Relaxed structures: YCu2P2

In YCu2P2, a fraction x of the Y atoms was replaced by Pr. Every composition used one cell of 20 atoms with 4 of these sites, and the atoms and the lattice relaxed.

YCu2P2 (P4/nmm), relaxed in PBEsol (VASP):
{"group": "P4/nmm", "origin": 2, "cell": {"a": 4.049, "c": 9.267}, "sites": [["Cu", "2a", 0.25, 0.75, 0], ["Cu", "2c", 0.25, 0.25, 0.3756], ["P", "2b", 0.25, 0.75, 0.5], ["P", "2c", 0.25, 0.25, 0.1355], ["Y", "2c", 0.25, 0.25, 0.7418]]}

PrCu2P2 (P4/nmm), spin-polarized, relaxed in PBEsol (VASP):
{"group": "P4/nmm", "origin": 2, "cell": {"a": 4.103, "c": 9.265}, "sites": [["Cu", "2a", 0.25, 0.75, 0], ["Cu", "2c", 0.25, 0.25, 0.6194], ["P", "2b", 0.25, 0.75, 0.5], ["P", "2c", 0.25, 0.25, 0.8649], ["Pr", "2c", 0.25, 0.25, 0.2567]]}
